Trigonal PdAgSnSb from first principles

PdAgSnSb was derived from PdAuSnSb (P3m1; itself made from PdAuSn2 by substitution) by replacing Au by Ag.

How was it computed?
PBEsol: plane-wave DFT, gave the structure
PET-MAD-S 1.6: machine-learned potential, relaxed for itself

Computing times, on virtual CPUs of a shared Intel Xeon (Granite Rapids) server
Method | k-points | One run
PBEsol | 11×11×7 | 1.8 min on 1 CPU
r2SCAN | 11×11×7 | 80 s on 1 CPU
PET-MAD-S 1.6 | n/a | under 1 s on 1 CPU
One run is the wall time to compute the 4-atom cell from scratch, at fixed geometry with those k-points, plus any analysis of its bands, orbitals and charges, which differs between methods.

The plasma energy is the unscreened one, from the bands' slopes on the Fermi surface, which was sampled on a fine grid of its own, and not on the k-mesh. It is not the plasmon's energy, which is shifted by transitions between bands. Among metals that have been measured, Drude fits to optical data mostly come within 10% of such values for simple and noble metals. They are up to about 40% lower for transition metals and their compounds, and lower still for strongly correlated ones. The mean over directions is a root mean square. The resistivity is only the part that phonons cause in a perfect, ordered crystal, by the Boltzmann equation with harmonic phonons and no thermal expansion. In tests, half of 39 compounds measured 1.2 to 2 times PBEsol's, in part from their defects. A third measured more, carbides often several times as much, and a few somewhat less. The mean over directions is the inverse of the mean conductivity, and is near a polycrystal's value.

Where are the atoms?
The crystal is trigonal (P3m1). Its primitive cell in POSCAR format:
PdAgSnSb
1.0
4.2204 0 0
-2.1102 3.6549 0
0 0 5.5518
Pd Sn Sb Ag
1 1 1 1
Direct
0 0 0.9993
0.3333 0.6667 0.2201
0.6667 0.3333 0.7818
0 0 0.4989

What does the calculation predict?
Property | Method and value
Formation energy (eV/atom) | PBEsol gives −0.262, PET-MAD-S 1.6 gives −0.211
Volume per atom (Å³) | PBEsol gives 21.41, PET-MAD-S 1.6 gives 22.19
Resistivity from phonons at 300 K (mean over directions), in μΩ cm | PBEsol gives 14.2
Drude plasma energy (mean over directions), in eV | PBEsol gives 6.30

It has no band gap in PBEsol.

What is known of its stability?
At 0 K, PBEsol finds no imaginary vibration in a supercell of 72 atoms.